Relaxed structures: HfRhNi4

In HfRhNi4, one Rh atom in 4 was replaced by Cu, Ir or Pt. All runs used one cell of 24 atoms, in which the atoms and the lattice relaxed.

HfRhNi4 (F-43m), relaxed in r2SCAN (our DFT code):
{"group": "F-43m", "cell": {"a": 6.672}, "sites": [["Hf", "4a", 0, 0, 0], ["Ni", "16e", 0.1239, 0.1239, 0.6239], ["Rh", "4c", 0.25, 0.25, 0.25]]}

HfRhNi4 (F-43m), relaxed in vdW-DF2 (VASP):
{"group": "F-43m", "cell": {"a": 6.896}, "sites": [["Hf", "4a", 0, 0, 0], ["Ni", "16e", 0.1243, 0.1243, 0.6243], ["Rh", "4c", 0.25, 0.25, 0.25]]}

HfRhNi4 (F-43m), relaxed in r2SCAN+SOC (our DFT code):
{"group": "F-43m", "cell": {"a": 6.671}, "sites": [["Hf", "4a", 0, 0, 0], ["Ni", "16e", 0.1239, 0.1239, 0.6239], ["Rh", "4c", 0.25, 0.25, 0.25]]}

Cu substituting for Rh in HfRhNi4 (F-43m), 1 in 4, relaxed in r2SCAN (our DFT code):
{"group": "P-43m", "cell": {"a": 6.665}, "sites": [["Cu", "1a", 0, 0, 0], ["Hf", "4e", 0.2521, 0.2521, 0.7479], ["Ni", "4e", 0.3733, 0.3733, 0.3733], ["Ni", "12i", 0.1252, 0.1252, 0.3728], ["Rh", "3c", 0, 0.5, 0.5]]}

Cu substituting for Rh in HfRhNi4 (F-43m), 1 in 4, relaxed in PBEsol (our DFT code):
{"group": "P-43m", "cell": {"a": 6.642}, "sites": [["Cu", "1a", 0, 0, 0], ["Hf", "4e", 0.252, 0.252, 0.748], ["Ni", "4e", 0.3735, 0.3735, 0.3735], ["Ni", "12i", 0.1252, 0.1252, 0.3731], ["Rh", "3c", 0, 0.5, 0.5]]}

Cu substituting for Rh in HfRhNi4 (F-43m), 1 in 4, relaxed in vdW-DF2 (VASP):
{"group": "P-43m", "cell": {"a": 6.89}, "sites": [["Cu", "1a", 0, 0, 0], ["Hf", "4e", 0.2534, 0.2534, 0.7466], ["Ni", "4e", 0.3736, 0.3736, 0.3736], ["Ni", "12i", 0.1246, 0.1246, 0.3727], ["Rh", "3c", 0, 0.5, 0.5]]}

Cu substituting for Rh in HfRhNi4 (F-43m), 1 in 4, relaxed in r2SCAN+SOC (our DFT code):
{"group": "P-43m", "cell": {"a": 6.663}, "sites": [["Cu", "1a", 0, 0, 0], ["Hf", "4e", 0.2521, 0.2521, 0.7479], ["Ni", "4e", 0.3733, 0.3733, 0.3733], ["Ni", "12i", 0.1252, 0.1252, 0.3727], ["Rh", "3c", 0, 0.5, 0.5]]}

Cu substituting for Rh in HfRhNi4 (F-43m), 1 in 4, relaxed in HSE06 (our DFT code):
{"group": "P-43m", "cell": {"a": 6.669}, "sites": [["Cu", "1a", 0, 0, 0], ["Hf", "4e", 0.2537, 0.2537, 0.7463], ["Ni", "4e", 0.3725, 0.3725, 0.3725], ["Ni", "12i", 0.1248, 0.1248, 0.3722], ["Rh", "3c", 0, 0.5, 0.5]]}

Ir substituting for Rh in HfRhNi4 (F-43m), 1 in 4, relaxed in r2SCAN (our DFT code):
{"group": "P-43m", "cell": {"a": 6.672}, "sites": [["Hf", "4e", 0.25, 0.25, 0.75], ["Ir", "1a", 0, 0, 0], ["Ni", "4e", 0.374, 0.374, 0.374], ["Ni", "12i", 0.126, 0.126, 0.3735], ["Rh", "3c", 0, 0.5, 0.5]]}

Ir substituting for Rh in HfRhNi4 (F-43m), 1 in 4, relaxed in PBEsol (our DFT code):
{"group": "P-43m", "cell": {"a": 6.649}, "sites": [["Hf", "4e", 0.2501, 0.2501, 0.7499], ["Ir", "1a", 0, 0, 0], ["Ni", "4e", 0.3741, 0.3741, 0.3741], ["Ni", "12i", 0.1257, 0.1257, 0.3735], ["Rh", "3c", 0, 0.5, 0.5]]}

Ir substituting for Rh in HfRhNi4 (F-43m), 1 in 4, relaxed in vdW-DF2 (VASP):
{"group": "P-43m", "cell": {"a": 6.896}, "sites": [["Hf", "4e", 0.2494, 0.2494, 0.7506], ["Ir", "1a", 0, 0, 0], ["Ni", "4e", 0.3745, 0.3745, 0.3745], ["Ni", "12i", 0.1258, 0.1258, 0.3741], ["Rh", "3c", 0, 0.5, 0.5]]}

Ir substituting for Rh in HfRhNi4 (F-43m), 1 in 4, relaxed in r2SCAN+SOC (our DFT code):
{"group": "P-43m", "cell": {"a": 6.671}, "sites": [["Hf", "4e", 0.2503, 0.2503, 0.7497], ["Ir", "1a", 0, 0, 0], ["Ni", "4e", 0.3739, 0.3739, 0.3739], ["Ni", "12i", 0.1259, 0.1259, 0.3733], ["Rh", "3c", 0, 0.5, 0.5]]}

Ir substituting for Rh in HfRhNi4 (F-43m), 1 in 4, relaxed in HSE06 (our DFT code):
{"group": "P-43m", "cell": {"a": 6.671}, "sites": [["Hf", "4e", 0.2499, 0.2499, 0.7501], ["Ir", "1a", 0, 0, 0], ["Ni", "4e", 0.3739, 0.3739, 0.3739], ["Ni", "12i", 0.1262, 0.1262, 0.3734], ["Rh", "3c", 0, 0.5, 0.5]]}

Pt substituting for Rh in HfRhNi4 (F-43m), 1 in 4, relaxed in r2SCAN (our DFT code):
{"group": "P-43m", "cell": {"a": 6.679}, "sites": [["Hf", "4e", 0.2506, 0.2506, 0.7494], ["Ni", "4e", 0.374, 0.374, 0.374], ["Ni", "12i", 0.1267, 0.1267, 0.3752], ["Pt", "1a", 0, 0, 0], ["Rh", "3c", 0, 0.5, 0.5]]}

Pt substituting for Rh in HfRhNi4 (F-43m), 1 in 4, relaxed in PBEsol (our DFT code):
{"group": "P-43m", "cell": {"a": 6.655}, "sites": [["Hf", "4e", 0.2506, 0.2506, 0.7494], ["Ni", "4e", 0.3742, 0.3742, 0.3742], ["Ni", "12i", 0.1266, 0.1266, 0.3752], ["Pt", "1a", 0, 0, 0], ["Rh", "3c", 0, 0.5, 0.5]]}

Pt substituting for Rh in HfRhNi4 (F-43m), 1 in 4, relaxed in vdW-DF2 (VASP):
{"group": "P-43m", "cell": {"a": 6.905}, "sites": [["Hf", "4e", 0.2507, 0.2507, 0.7493], ["Ni", "4e", 0.3745, 0.3745, 0.3745], ["Ni", "12i", 0.1266, 0.1266, 0.376], ["Pt", "1a", 0, 0, 0], ["Rh", "3c", 0, 0.5, 0.5]]}

Pt substituting for Rh in HfRhNi4 (F-43m), 1 in 4, relaxed in r2SCAN+SOC (our DFT code):
{"group": "P-43m", "cell": {"a": 6.677}, "sites": [["Hf", "4e", 0.2507, 0.2507, 0.7493], ["Ni", "4e", 0.374, 0.374, 0.374], ["Ni", "12i", 0.1266, 0.1266, 0.375], ["Pt", "1a", 0, 0, 0], ["Rh", "3c", 0, 0.5, 0.5]]}

Pt substituting for Rh in HfRhNi4 (F-43m), 1 in 4, relaxed in HSE06 (our DFT code):
{"group": "P-43m", "cell": {"a": 6.679}, "sites": [["Hf", "4e", 0.2512, 0.2512, 0.7488], ["Ni", "4e", 0.3737, 0.3737, 0.3737], ["Ni", "12i", 0.1266, 0.1266, 0.3749], ["Pt", "1a", 0, 0, 0], ["Rh", "3c", 0, 0.5, 0.5]]}
